Relaxed structures: La3Y2LuSb3Bi3

In La3Y2LuSb3Bi3, every Bi atom was replaced by P or As. Each began in the structure of La3Y2LuSb3Bi3, and the atoms and the lattice relaxed within its symmetry.

La3Y2LuSb3Bi3 (Cm), relaxed in r2SCAN+rVV10:
{"group": "Cm", "cell": {"a": 7.83, "b": 13.56, "c": 7.809, "beta": 109.51}, "sites": [["Bi", "2a", 0.0865, 0, 0.2699], ["Bi", "4b", 0.0921, 0.335, 0.2711], ["La", "2a", 0.3335, 0, 0.001], ["La", "4b", 0.3337, 0.3322, 0.0009], ["Lu", "2a", 0.337, 0.5, 0.5112], ["Sb", "2a", 0.0839, 0.5, 0.7414], ["Sb", "4b", 0.0783, 0.1651, 0.7401], ["Y", "4b", 0.3367, 0.1663, 0.5099]]}

La3Y2LuSb3P3 (Cm), relaxed in PBEsol:
{"group": "Cm", "cell": {"a": 7.317, "b": 12.673, "c": 7.433, "beta": 109.16}, "sites": [["La", "2a", 0.3226, 0, 0.9703], ["La", "4b", 0.3237, 0.3323, 0.97], ["Lu", "2a", 0.3395, 0.5, 0.5195], ["P", "2a", 0.0805, 0.5, 0.7309], ["P", "4b", 0.0747, 0.1649, 0.7296], ["Sb", "2a", 0.0824, 0, 0.26], ["Sb", "4b", 0.0891, 0.3352, 0.2608], ["Y", "4b", 0.3387, 0.1662, 0.5156]]}

La3Y2LuSb3P3 (Cm), relaxed in r2SCAN+rVV10:
{"group": "Cm", "cell": {"a": 7.414, "b": 12.841, "c": 7.495, "beta": 109.25}, "sites": [["La", "2a", 0.3436, 0, 0.0283], ["La", "4b", 0.3424, 0.3324, 0.0285], ["Lu", "2a", 0.3278, 0.5, 0.4827], ["P", "2a", 0.0859, 0, 0.2691], ["P", "4b", 0.0919, 0.3352, 0.2701], ["Sb", "2a", 0.084, 0.5, 0.7397], ["Sb", "4b", 0.0776, 0.1648, 0.739], ["Y", "4b", 0.3286, 0.1663, 0.4861]]}

La3Y2LuSb3P3 (Cm), relaxed in HSE06:
{"group": "Cm", "cell": {"a": 7.426, "b": 12.864, "c": 7.5, "beta": 109.27}, "sites": [["La", "2a", 0.3435, 0, 0.0285], ["La", "4b", 0.3425, 0.3327, 0.0286], ["Lu", "2a", 0.328, 0.5, 0.4832], ["P", "2a", 0.0868, 0, 0.2683], ["P", "4b", 0.091, 0.3347, 0.2691], ["Sb", "2a", 0.0831, 0.5, 0.7402], ["Sb", "4b", 0.0784, 0.1653, 0.7398], ["Y", "4b", 0.3286, 0.1664, 0.4862]]}

La3Y2LuSb3As3 (Cm), relaxed in PBEsol:
{"group": "Cm", "cell": {"a": 7.435, "b": 12.877, "c": 7.482, "beta": 109.34}, "sites": [["As", "2a", 0.0865, 0, 0.269], ["As", "4b", 0.0917, 0.3349, 0.2703], ["La", "2a", 0.3415, 0, 0.0227], ["La", "4b", 0.3407, 0.3323, 0.0229], ["Lu", "2a", 0.3296, 0.5, 0.4883], ["Sb", "2a", 0.084, 0.5, 0.7403], ["Sb", "4b", 0.0779, 0.1649, 0.7395], ["Y", "4b", 0.3302, 0.1663, 0.4908]]}

La3Y2LuSb3As3 (Cm), relaxed in r2SCAN+rVV10:
{"group": "Cm", "cell": {"a": 7.518, "b": 13.022, "c": 7.552, "beta": 109.37}, "sites": [["As", "2a", 0.0863, 0, 0.2691], ["As", "4b", 0.0918, 0.335, 0.2702], ["La", "2a", 0.3413, 0, 0.0221], ["La", "4b", 0.3405, 0.3324, 0.0223], ["Lu", "2a", 0.33, 0.5, 0.4894], ["Sb", "2a", 0.0839, 0.5, 0.74], ["Sb", "4b", 0.0778, 0.1649, 0.7393], ["Y", "4b", 0.3304, 0.1663, 0.4916]]}

La3Y2LuSb3As3 (Cm), relaxed in HSE06:
{"group": "Cm", "cell": {"a": 7.538, "b": 13.056, "c": 7.563, "beta": 109.4}, "sites": [["As", "2a", 0.0871, 0, 0.2685], ["As", "4b", 0.091, 0.3345, 0.2693], ["La", "2a", 0.3412, 0, 0.0219], ["La", "4b", 0.3404, 0.3326, 0.022], ["Lu", "2a", 0.3302, 0.5, 0.49], ["Sb", "2a", 0.083, 0.5, 0.7405], ["Sb", "4b", 0.0785, 0.1654, 0.74], ["Y", "4b", 0.3306, 0.1664, 0.492]]}
